Relaxed structures: Ni

Films of Ni with (10-10) faces were cut to different thicknesses. Each has the bulk's composition, and bare surfaces. The in-plane lattice was held at the bulk's, and all atoms relaxed.

The (10-10) surface of Ni (P63/mmc), 4.3 Å film, spin-polarized, relaxed in PBE (VASP):
4
Lattice="2.482 0 0 0 4.0872 0 0 0 15.8697" pbc="T T F"
Ni 1.241 3.065 6.694
Ni 0 1.022 7.096
Ni 0 3.065 8.774
Ni 1.241 1.022 9.176

The (10-10) surface of Ni (P63/mmc), 17.2 Å film, spin-polarized, relaxed in PBE (VASP):
16
Lattice="2.482 0 0 0 4.0872 0 0 0 28.7833" pbc="T T F"
Ni 1.241 3.065 6.615
Ni 0 1.022 7.186
Ni 0 3.065 8.68
Ni 1.241 1.022 9.365
Ni 1.241 3.065 10.81
Ni 0 1.022 11.516
Ni 0 3.065 12.961
Ni 1.241 1.022 13.668
Ni 1.241 3.065 15.116
Ni 0 1.022 15.822
Ni 0 3.065 17.267
Ni 1.241 1.022 17.973
Ni 1.241 3.065 19.419
Ni 0 1.022 20.104
Ni 0 3.065 21.597
Ni 1.241 1.022 22.169
